Relaxed structures: Be2Nb3

In Be2Nb3, one Nb atom in 18 (12-fold site) was replaced by V, Mn or Mo. All runs used one cell of 30 atoms, in which the atoms and the lattice relaxed.

Be2Nb3 (P4/mbm), relaxed in r2SCAN:
{"group": "P4/mbm", "cell": {"a": 6.507, "c": 3.363}, "sites": [["Be", "4g", 0.1134, 0.3866, 0], ["Nb", "2a", 0, 0, 0], ["Nb", "4h", 0.1797, 0.6797, 0.5]]}

Be2Nb3 (P4/mbm), relaxed in PBEsol:
{"group": "P4/mbm", "cell": {"a": 6.456, "c": 3.33}, "sites": [["Be", "4g", 0.1136, 0.3864, 0], ["Nb", "2a", 0, 0, 0], ["Nb", "4h", 0.1797, 0.6797, 0.5]]}

V substituting for Nb (12-fold site) in Be2Nb3 (P4/mbm), 1 in 18, relaxed in r2SCAN:
{"group": "P4/m", "cell": {"a": 6.477, "c": 10.075}, "sites": [["Be", "4j", 0.111, 0.3813, 0], ["Be", "8l", 0.1135, 0.3869, 0.3326], ["Nb", "1c", 0.5, 0.5, 0], ["Nb", "2g", 0, 0, 0.3315], ["Nb", "2h", 0.5, 0.5, 0.3329], ["Nb", "4k", 0.1796, 0.6798, 0.5], ["Nb", "8l", 0.1784, 0.6813, 0.1653], ["V", "1a", 0, 0, 0]]}

V substituting for Nb (12-fold site) in Be2Nb3 (P4/mbm), 1 in 18, relaxed in PBEsol:
{"group": "P4/m", "cell": {"a": 6.428, "c": 9.976}, "sites": [["Be", "4j", 0.1111, 0.381, 0], ["Be", "8l", 0.1137, 0.3866, 0.3327], ["Nb", "1c", 0.5, 0.5, 0], ["Nb", "2g", 0, 0, 0.3313], ["Nb", "2h", 0.5, 0.5, 0.3328], ["Nb", "4k", 0.1797, 0.6797, 0.5], ["Nb", "8l", 0.1785, 0.6811, 0.1654], ["V", "1a", 0, 0, 0]]}

Mn substituting for Nb (12-fold site) in Be2Nb3 (P4/mbm), 1 in 18, relaxed in r2SCAN:
{"group": "P4/m", "cell": {"a": 6.455, "c": 10.061}, "sites": [["Be", "4j", 0.1127, 0.3816, 0], ["Be", "8l", 0.115, 0.3878, 0.3313], ["Mn", "1a", 0, 0, 0], ["Nb", "1c", 0.5, 0.5, 0], ["Nb", "2g", 0, 0, 0.3325], ["Nb", "2h", 0.5, 0.5, 0.3335], ["Nb", "4k", 0.1786, 0.6802, 0.5], ["Nb", "8l", 0.1748, 0.6854, 0.1632]]}

Mn substituting for Nb (12-fold site) in Be2Nb3 (P4/mbm), 1 in 18, relaxed in PBEsol:
{"group": "P4/m", "cell": {"a": 6.403, "c": 9.979}, "sites": [["Be", "4j", 0.1115, 0.3794, 0], ["Be", "8l", 0.1147, 0.3873, 0.3318], ["Mn", "1a", 0, 0, 0], ["Nb", "1c", 0.5, 0.5, 0], ["Nb", "2g", 0, 0, 0.3316], ["Nb", "2h", 0.5, 0.5, 0.3329], ["Nb", "4k", 0.179, 0.6799, 0.5], ["Nb", "8l", 0.1757, 0.6842, 0.1639]]}

Mo substituting for Nb (12-fold site) in Be2Nb3 (P4/mbm), 1 in 18, relaxed in r2SCAN:
{"group": "P4/m", "cell": {"a": 6.487, "c": 10.076}, "sites": [["Be", "4j", 0.1135, 0.3851, 0], ["Be", "8l", 0.1144, 0.3874, 0.3323], ["Mo", "1a", 0, 0, 0], ["Nb", "1c", 0.5, 0.5, 0], ["Nb", "2g", 0, 0, 0.3332], ["Nb", "2h", 0.5, 0.5, 0.3338], ["Nb", "4k", 0.1791, 0.6801, 0.5], ["Nb", "8l", 0.1768, 0.6833, 0.1647]]}

Mo substituting for Nb (12-fold site) in Be2Nb3 (P4/mbm), 1 in 18, relaxed in PBEsol:
{"group": "P4/m", "cell": {"a": 6.44, "c": 9.973}, "sites": [["Be", "4j", 0.1131, 0.3844, 0], ["Be", "8l", 0.1143, 0.387, 0.3325], ["Mo", "1a", 0, 0, 0], ["Nb", "1c", 0.5, 0.5, 0], ["Nb", "2g", 0, 0, 0.333], ["Nb", "2h", 0.5, 0.5, 0.3335], ["Nb", "4k", 0.1793, 0.6798, 0.5], ["Nb", "8l", 0.1773, 0.6827, 0.165]]}
